ZrMoW4 (F-43m)

ZrMoW4 was modelled from ZrNbW4 (F-43m) by replacing Nb by Mo.

Method
r2SCAN: meta-GGA DFT (our DFT code), gave the structure
PBEsol: plane-wave DFT (our DFT code), relaxed for itself

Computing times, on virtual CPUs of a shared AMD EPYC server
Method | k-points | One run
r2SCAN (our DFT code) | 9×9×9 | 41 s on 1 CPU
PBEsol (our DFT code) | 9×9×9 | 22 s on 1 CPU
OFR2 (VASP) | 9×9×9 | not given
LAK (VASP) | 9×9×9 | not given
HISS (our DFT code) | 7×7×7 | 81 s on 4 CPUs
HSE06 (our DFT code) | 7×7×7 | 68 s on 4 CPUs
One run is the wall time to compute the 6-atom cell from scratch, at fixed geometry with those k-points, plus any analysis of its bands, orbitals and charges, which differs between methods.

The plasma energy is the unscreened one, from the bands' slopes on the Fermi surface, which was sampled on a fine grid of its own, and not on the k-mesh. It is not the plasmon's energy, which is shifted by transitions between bands. Among metals that have been measured, Drude fits to optical data mostly come within 10% of such values for simple and noble metals. They are up to about 40% lower for transition metals and their compounds, and lower still for strongly correlated ones. Spin-orbit coupling can matter with W: in tests on metals with 5d elements, it lowered the plasma energy by 5% typically and 17% at most. The resistivity is only the part that phonons cause in a perfect, ordered crystal, by the Boltzmann equation with harmonic phonons and no thermal expansion. In tests, half of 74 compounds measured 1.1 to 2 times r2SCAN's value, or 1.2 to 2.1 times PBEsol's, in part from their defects. A quarter measured more, carbides often several times as much, and a few about a third less than was computed. Spin-orbit coupling is left out, and can matter with W: in tests with Ta, W, Re, Ir and Pt, leaving it out put the resistivity 4 to 36% low. With a mean free path under about 3 nm a real metal's resistivity begins to saturate. That is left out, and may be why PBEsol puts titanium's and vanadium's about 25% high. Vanadium's is 60% high in r2SCAN, which makes its coupling too strong.

Structure
The crystal is cubic (F-43m). Its primitive cell in POSCAR format:
ZrMoW4
1.0
0 3.7505 3.7505
3.7505 0 3.7505
3.7505 3.7505 0
Zr Mo W
1 1 4
Direct
0 0 0
0.75 0.75 0.75
0.3753 0.8742 0.3753
0.3753 0.3753 0.8742
0.3753 0.3753 0.3753
0.8742 0.3753 0.3753

Properties
Property | r2SCAN | PBEsol
Formation energy (eV/atom) | 0.180 | 0.172
Volume per atom (Å³) | 17.58 | 17.28
Resistivity from phonons at 300 K (mean over directions), in μΩ cm | 82.0 | n/a
Drude plasma energy (mean over directions), in eV | 3.81 | 3.43

It has no band gap in r2SCAN, and the states at the Fermi level are mainly W d and Mo d. It has none in HISS or HSE06 either.

Stability
At 0 K, r2SCAN finds no imaginary vibration in a supercell of 48 atoms. In r2SCAN it is unstable against its elements.